Relaxed structures: InAl3N3As

Biaxial strain was applied to InAl3N3As in the (0001) plane. Positive strain is tensile. Indices refer to the conventional cell of the ordered crystal (R3m). The atoms and the rest of the lattice relaxed, so that the only stress is the imposed one.

InAl3N3As (R3m), relaxed in vdW-DF2 (VASP):
{"group": "R3m", "cell": {"a": 3.472, "c": 35.413}, "sites": [["Al", "3a", 0, 0, 0.0123], ["Al", "3a", 0, 0, 0.2398], ["Al", "3a", 0, 0, 0.7491], ["As", "3a", 0, 0, 0.9417], ["In", "3a", 0, 0, 0.495], ["N", "3a", 0, 0, 0.187], ["N", "3a", 0, 0, 0.4307], ["N", "3a", 0, 0, 0.6944]]}

InAl3N3As (R3m), relaxed in HSE06 (our DFT code):
{"group": "R3m", "cell": {"a": 3.382, "c": 34.489}, "sites": [["Al", "3a", 0, 0, 0.2504], ["Al", "3a", 0, 0, 0.7607], ["Al", "3a", 0, 0, 0.9875], ["As", "3a", 0, 0, 0.058], ["In", "3a", 0, 0, 0.5051], ["N", "3a", 0, 0, 0.3055], ["N", "3a", 0, 0, 0.5685], ["N", "3a", 0, 0, 0.8143]]}

InAl3N3As (R3m), relaxed in HSE12s+SOC (our DFT code):
{"group": "R3m", "cell": {"a": 3.371, "c": 34.382}, "sites": [["Al", "3a", 0, 0, 0.2504], ["Al", "3a", 0, 0, 0.7608], ["Al", "3a", 0, 0, 0.9875], ["As", "3a", 0, 0, 0.0581], ["In", "3a", 0, 0, 0.5051], ["N", "3a", 0, 0, 0.3054], ["N", "3a", 0, 0, 0.5684], ["N", "3a", 0, 0, 0.8144]]}

InAl3N3As (R3m), relaxed in LDA (CP2K):
{"group": "R3m", "cell": {"a": 3.334, "c": 34.604}, "sites": [["Al", "3a", 0, 0, 0.0134], ["Al", "3a", 0, 0, 0.2387], ["Al", "3a", 0, 0, 0.7496], ["As", "3a", 0, 0, 0.9428], ["In", "3a", 0, 0, 0.4939], ["N", "3a", 0, 0, 0.186], ["N", "3a", 0, 0, 0.4308], ["N", "3a", 0, 0, 0.6946]]}

InAl3N3As (R3m), -0.75% biaxial strain in the (0001) plane, relaxed in r2SCAN (our DFT code):
{"group": "R3m", "cell": {"a": 3.359, "c": 34.749}, "sites": [["Al", "3a", 0, 0, 0.0126], ["Al", "3a", 0, 0, 0.2393], ["Al", "3a", 0, 0, 0.7494], ["As", "3a", 0, 0, 0.9424], ["In", "3a", 0, 0, 0.4945], ["N", "3a", 0, 0, 0.1863], ["N", "3a", 0, 0, 0.431], ["N", "3a", 0, 0, 0.6945]]}

InAl3N3As (R3m), -0.75% biaxial strain in the (0001) plane, relaxed in PBEsol (our DFT code):
{"group": "R3m", "cell": {"a": 3.326, "c": 35.109}, "sites": [["Al", "3a", 0, 0, 0.0137], ["Al", "3a", 0, 0, 0.2381], ["Al", "3a", 0, 0, 0.7497], ["As", "3a", 0, 0, 0.9434], ["In", "3a", 0, 0, 0.4935], ["N", "3a", 0, 0, 0.1858], ["N", "3a", 0, 0, 0.4309], ["N", "3a", 0, 0, 0.6949]]}

InAl3N3As (R3m), -0.75% biaxial strain in the (0001) plane, relaxed in vdW-DF2 (VASP):
{"group": "R3m", "cell": {"a": 3.446, "c": 35.562}, "sites": [["Al", "3a", 0, 0, 0.0124], ["Al", "3a", 0, 0, 0.2396], ["Al", "3a", 0, 0, 0.7491], ["As", "3a", 0, 0, 0.942], ["In", "3a", 0, 0, 0.4948], ["N", "3a", 0, 0, 0.1872], ["N", "3a", 0, 0, 0.4305], ["N", "3a", 0, 0, 0.6945]]}

InAl3N3As (R3m), -0.75% biaxial strain in the (0001) plane, relaxed in HSE06 (our DFT code):
{"group": "R3m", "cell": {"a": 3.357, "c": 34.605}, "sites": [["Al", "3a", 0, 0, 0.2505], ["Al", "3a", 0, 0, 0.7608], ["Al", "3a", 0, 0, 0.9876], ["As", "3a", 0, 0, 0.0578], ["In", "3a", 0, 0, 0.5053], ["N", "3a", 0, 0, 0.3054], ["N", "3a", 0, 0, 0.5685], ["N", "3a", 0, 0, 0.8141]]}

InAl3N3As (R3m), -0.75% biaxial strain in the (0001) plane, relaxed in HSE12s+SOC (our DFT code):
{"group": "R3m", "cell": {"a": 3.346, "c": 34.498}, "sites": [["Al", "3a", 0, 0, 0.2505], ["Al", "3a", 0, 0, 0.7609], ["Al", "3a", 0, 0, 0.9875], ["As", "3a", 0, 0, 0.0578], ["In", "3a", 0, 0, 0.5053], ["N", "3a", 0, 0, 0.3053], ["N", "3a", 0, 0, 0.5684], ["N", "3a", 0, 0, 0.8142]]}

InAl3N3As (R3m), -0.75% biaxial strain in the (0001) plane, relaxed in LDA (CP2K):
{"group": "R3m", "cell": {"a": 3.308, "c": 34.79}, "sites": [["Al", "3a", 0, 0, 0.2505], ["Al", "3a", 0, 0, 0.7615], ["Al", "3a", 0, 0, 0.9865], ["As", "3a", 0, 0, 0.0568], ["In", "3a", 0, 0, 0.5064], ["N", "3a", 0, 0, 0.3052], ["N", "3a", 0, 0, 0.5692], ["N", "3a", 0, 0, 0.8138]]}

InAl3N3As (R3m), +0.75% biaxial strain in the (0001) plane, relaxed in r2SCAN (our DFT code):
{"group": "R3m", "cell": {"a": 3.41, "c": 34.422}, "sites": [["Al", "3a", 0, 0, 0.2504], ["Al", "3a", 0, 0, 0.7603], ["Al", "3a", 0, 0, 0.9876], ["As", "3a", 0, 0, 0.0582], ["In", "3a", 0, 0, 0.5049], ["N", "3a", 0, 0, 0.3057], ["N", "3a", 0, 0, 0.5687], ["N", "3a", 0, 0, 0.8141]]}

InAl3N3As (R3m), +0.75% biaxial strain in the (0001) plane, relaxed in PBEsol (our DFT code):
{"group": "R3m", "cell": {"a": 3.376, "c": 34.764}, "sites": [["Al", "3a", 0, 0, 0.0135], ["Al", "3a", 0, 0, 0.2386], ["Al", "3a", 0, 0, 0.7498], ["As", "3a", 0, 0, 0.9428], ["In", "3a", 0, 0, 0.4941], ["N", "3a", 0, 0, 0.1855], ["N", "3a", 0, 0, 0.431], ["N", "3a", 0, 0, 0.6946]]}

InAl3N3As (R3m), +0.75% biaxial strain in the (0001) plane, relaxed in vdW-DF2 (VASP):
{"group": "R3m", "cell": {"a": 3.498, "c": 35.266}, "sites": [["Al", "3a", 0, 0, 0.0122], ["Al", "3a", 0, 0, 0.2399], ["Al", "3a", 0, 0, 0.7492], ["As", "3a", 0, 0, 0.9414], ["In", "3a", 0, 0, 0.4952], ["N", "3a", 0, 0, 0.1869], ["N", "3a", 0, 0, 0.4308], ["N", "3a", 0, 0, 0.6944]]}

InAl3N3As (R3m), +0.75% biaxial strain in the (0001) plane, relaxed in HSE06 (our DFT code):
{"group": "R3m", "cell": {"a": 3.407, "c": 34.366}, "sites": [["Al", "3a", 0, 0, 0.2503], ["Al", "3a", 0, 0, 0.7606], ["Al", "3a", 0, 0, 0.9875], ["As", "3a", 0, 0, 0.0583], ["In", "3a", 0, 0, 0.5048], ["N", "3a", 0, 0, 0.3055], ["N", "3a", 0, 0, 0.5685], ["N", "3a", 0, 0, 0.8145]]}

InAl3N3As (R3m), +0.75% biaxial strain in the (0001) plane, relaxed in HSE12s+SOC (our DFT code):
{"group": "R3m", "cell": {"a": 3.396, "c": 34.267}, "sites": [["Al", "3a", 0, 0, 0.2503], ["Al", "3a", 0, 0, 0.7608], ["Al", "3a", 0, 0, 0.9874], ["As", "3a", 0, 0, 0.0583], ["In", "3a", 0, 0, 0.5048], ["N", "3a", 0, 0, 0.3054], ["N", "3a", 0, 0, 0.5684], ["N", "3a", 0, 0, 0.8146]]}

InAl3N3As (R3m), +0.75% biaxial strain in the (0001) plane, relaxed in LDA (CP2K):
{"group": "R3m", "cell": {"a": 3.358, "c": 34.436}, "sites": [["Al", "3a", 0, 0, 0.0133], ["Al", "3a", 0, 0, 0.239], ["Al", "3a", 0, 0, 0.7497], ["As", "3a", 0, 0, 0.9425], ["In", "3a", 0, 0, 0.4943], ["N", "3a", 0, 0, 0.1859], ["N", "3a", 0, 0, 0.4309], ["N", "3a", 0, 0, 0.6945]]}

InAl3N3As (R3m), +1.5% biaxial strain in the (0001) plane, relaxed in r2SCAN (our DFT code):
{"group": "R3m", "cell": {"a": 3.435, "c": 34.272}, "sites": [["Al", "3a", 0, 0, 0.2504], ["Al", "3a", 0, 0, 0.7602], ["Al", "3a", 0, 0, 0.9877], ["As", "3a", 0, 0, 0.0585], ["In", "3a", 0, 0, 0.5046], ["N", "3a", 0, 0, 0.3057], ["N", "3a", 0, 0, 0.5686], ["N", "3a", 0, 0, 0.8142]]}

InAl3N3As (R3m), +1.5% biaxial strain in the (0001) plane, relaxed in PBEsol (our DFT code):
{"group": "R3m", "cell": {"a": 3.401, "c": 34.585}, "sites": [["Al", "3a", 0, 0, 0.2501], ["Al", "3a", 0, 0, 0.7612], ["Al", "3a", 0, 0, 0.9866], ["As", "3a", 0, 0, 0.0576], ["In", "3a", 0, 0, 0.5055], ["N", "3a", 0, 0, 0.3055], ["N", "3a", 0, 0, 0.5689], ["N", "3a", 0, 0, 0.8146]]}

InAl3N3As (R3m), +1.5% biaxial strain in the (0001) plane, relaxed in vdW-DF2 (VASP):
{"group": "R3m", "cell": {"a": 3.524, "c": 35.128}, "sites": [["Al", "3a", 0, 0, 0.2508], ["Al", "3a", 0, 0, 0.7599], ["Al", "3a", 0, 0, 0.9879], ["As", "3a", 0, 0, 0.0589], ["In", "3a", 0, 0, 0.5045], ["N", "3a", 0, 0, 0.3056], ["N", "3a", 0, 0, 0.5691], ["N", "3a", 0, 0, 0.8133]]}

InAl3N3As (R3m), +1.5% biaxial strain in the (0001) plane, relaxed in HSE06 (our DFT code):
{"group": "R3m", "cell": {"a": 3.433, "c": 34.228}, "sites": [["Al", "3a", 0, 0, 0.2503], ["Al", "3a", 0, 0, 0.7605], ["Al", "3a", 0, 0, 0.9875], ["As", "3a", 0, 0, 0.0586], ["In", "3a", 0, 0, 0.5046], ["N", "3a", 0, 0, 0.3056], ["N", "3a", 0, 0, 0.5684], ["N", "3a", 0, 0, 0.8146]]}

InAl3N3As (R3m), +1.5% biaxial strain in the (0001) plane, relaxed in HSE12s+SOC (our DFT code):
{"group": "R3m", "cell": {"a": 3.422, "c": 34.131}, "sites": [["Al", "3a", 0, 0, 0.2502], ["Al", "3a", 0, 0, 0.7607], ["Al", "3a", 0, 0, 0.9874], ["As", "3a", 0, 0, 0.0586], ["In", "3a", 0, 0, 0.5045], ["N", "3a", 0, 0, 0.3055], ["N", "3a", 0, 0, 0.5683], ["N", "3a", 0, 0, 0.8147]]}

InAl3N3As (R3m), +1.5% biaxial strain in the (0001) plane, relaxed in LDA (CP2K):
{"group": "R3m", "cell": {"a": 3.383, "c": 34.266}, "sites": [["Al", "3a", 0, 0, 0.2502], ["Al", "3a", 0, 0, 0.7608], ["Al", "3a", 0, 0, 0.9869], ["As", "3a", 0, 0, 0.0579], ["In", "3a", 0, 0, 0.5054], ["N", "3a", 0, 0, 0.3055], ["N", "3a", 0, 0, 0.569], ["N", "3a", 0, 0, 0.8142]]}

InAl3N3As (R3m), +1.5% biaxial strain in the (0001) plane, other dimensions held, relaxed in r2SCAN (our DFT code):
{"group": "R3m", "cell": {"a": 3.435, "c": 34.581}, "sites": [["Al", "3a", 0, 0, 0.2504], ["Al", "3a", 0, 0, 0.7603], ["Al", "3a", 0, 0, 0.9877], ["As", "3a", 0, 0, 0.0585], ["In", "3a", 0, 0, 0.5047], ["N", "3a", 0, 0, 0.3056], ["N", "3a", 0, 0, 0.5686], ["N", "3a", 0, 0, 0.8141]]}

InAl3N3As (R3m), +1.5% biaxial strain in the (0001) plane, other dimensions held, relaxed in PBEsol (our DFT code):
{"group": "R3m", "cell": {"a": 3.401, "c": 34.951}, "sites": [["Al", "3a", 0, 0, 0.2502], ["Al", "3a", 0, 0, 0.7614], ["Al", "3a", 0, 0, 0.9866], ["As", "3a", 0, 0, 0.0576], ["In", "3a", 0, 0, 0.5056], ["N", "3a", 0, 0, 0.3053], ["N", "3a", 0, 0, 0.5688], ["N", "3a", 0, 0, 0.8145]]}

InAl3N3As (R3m), +1.5% biaxial strain in the (0001) plane, other dimensions held, relaxed in vdW-DF2 (VASP):
{"group": "R3m", "cell": {"a": 3.524, "c": 35.414}, "sites": [["Al", "3a", 0, 0, 0.2508], ["Al", "3a", 0, 0, 0.7601], ["Al", "3a", 0, 0, 0.9878], ["As", "3a", 0, 0, 0.0588], ["In", "3a", 0, 0, 0.5046], ["N", "3a", 0, 0, 0.3055], ["N", "3a", 0, 0, 0.5691], ["N", "3a", 0, 0, 0.8132]]}

InAl3N3As (R3m), +1.5% biaxial strain in the (0001) plane, other dimensions held, relaxed in HSE06 (our DFT code):
{"group": "R3m", "cell": {"a": 3.433, "c": 34.49}, "sites": [["Al", "3a", 0, 0, 0.2503], ["Al", "3a", 0, 0, 0.7606], ["Al", "3a", 0, 0, 0.9875], ["As", "3a", 0, 0, 0.0586], ["In", "3a", 0, 0, 0.5046], ["N", "3a", 0, 0, 0.3055], ["N", "3a", 0, 0, 0.5683], ["N", "3a", 0, 0, 0.8145]]}

InAl3N3As (R3m), +1.5% biaxial strain in the (0001) plane, other dimensions held, relaxed in HSE12s+SOC (our DFT code):
{"group": "R3m", "cell": {"a": 3.422, "c": 34.382}, "sites": [["Al", "3a", 0, 0, 0.2503], ["Al", "3a", 0, 0, 0.7608], ["Al", "3a", 0, 0, 0.9875], ["As", "3a", 0, 0, 0.0586], ["In", "3a", 0, 0, 0.5046], ["N", "3a", 0, 0, 0.3054], ["N", "3a", 0, 0, 0.5682], ["N", "3a", 0, 0, 0.8146]]}

InAl3N3As (R3m), +1.5% biaxial strain in the (0001) plane, other dimensions held, relaxed in LDA (CP2K):
{"group": "R3m", "cell": {"a": 3.383, "c": 34.614}, "sites": [["Al", "3a", 0, 0, 0.2503], ["Al", "3a", 0, 0, 0.761], ["Al", "3a", 0, 0, 0.9869], ["As", "3a", 0, 0, 0.0579], ["In", "3a", 0, 0, 0.5055], ["N", "3a", 0, 0, 0.3054], ["N", "3a", 0, 0, 0.5689], ["N", "3a", 0, 0, 0.8141]]}
